Orthorhombic PbGe2S2Se from first principles

PbGe2S2Se was derived from PbSn2S2Se (Cmc21) by replacing Sn by Ge.

How was it computed?
We optimised the atoms and lattice with plane-wave HSE06 in our DFT code, keeping the symmetry. For comparison we relaxed it with r2SCAN (our DFT code) and the machine-learned potential PET-MAD-S 1.6.

Computing times, on virtual CPUs of a shared AMD EPYC server
Method | k-points | One run
HSE06 (our DFT code) | 3×3×3 | 2.1 min on 2 CPUs
r2SCAN (our DFT code) | 5×5×5 | 2.4 min on 1 CPU
rSCAN (VASP) | 5×5×5 | not given
OFR2 (VASP) | 5×5×5 | not given
DD-r2SCANH (VASP) | 3×3×3 | not given
PET-MAD-S 1.6 | n/a | under 1 s on 1 CPU
One run is the wall time to compute the 12-atom cell from scratch, at fixed geometry with those k-points, plus any analysis of its bands, orbitals and charges, which differs between methods. One run of DD-r2SCANH (VASP) leaves out the run for its permittivity. Semilocal runs correct the energies, forces and stresses of HSE06 (our DFT code) for a coarse k-mesh, and a single run's time leaves them out.

A machine-learned potential finds that this structure, once disturbed, distorts and gains at least 11 meV per atom. Spin-orbit coupling is left out of the properties listed below, though the crystal holds Pb. The formation energy's elemental references include the S8 molecule. The HSE06 k-mesh is coarse, which can put its gap about 0.05 eV off.

Where are the atoms?
The crystal is orthorhombic (Cmc21). Its primitive cell in POSCAR format:
PbGe2S2Se
1.0
8.7498 -3.0947 0
8.7498 3.0947 0
0 0 5.9947
S Se Ge Pb
4 2 4 2
Direct
0.3306 0.9958 0.9416
0.6694 0.0042 0.4416
0.0042 0.6694 0.9416
0.9958 0.3306 0.4416
0.2455 0.7545 0.5026
0.7545 0.2455 0.0026
0.3583 0.9578 0.5423
0.6417 0.0422 0.0423
0.0422 0.6417 0.5423
0.9578 0.3583 0.0423
0.2514 0.7486 0.0039
0.7486 0.2514 0.5039

What does the calculation predict?
Method | Band gap (eV) | Formation energy (eV/atom) | Volume per atom (Å³) | Harmonic-mean electron mass (m_e)
HSE06 | 1.69 | −0.298 | 27.05 | n/a
r2SCAN | 1.39 | −0.341 | 26.66 | 0.228
PET-MAD-S 1.6 | n/a | −0.339 | 26.20 | n/a

In HSE06 the gap is nearly direct. PBEsol in our DFT code disagrees on the band gap, giving 0.82 eV.

What is known of its stability?
The polar vibrations of monochalcogenides of Ge, Sn or Pb are sensitive to the pseudopotential, the basis and, with a narrow gap or none, the k-mesh. Under one functional, two programs can differ on them by tens of cm⁻¹, and even on whether the cell is stable, so a difference between methods needn't come from the functional. At 0 K, HSE06 finds no imaginary vibration at the zone centre, though PBEsol in our DFT code finds a vibration that is very soft or unstable.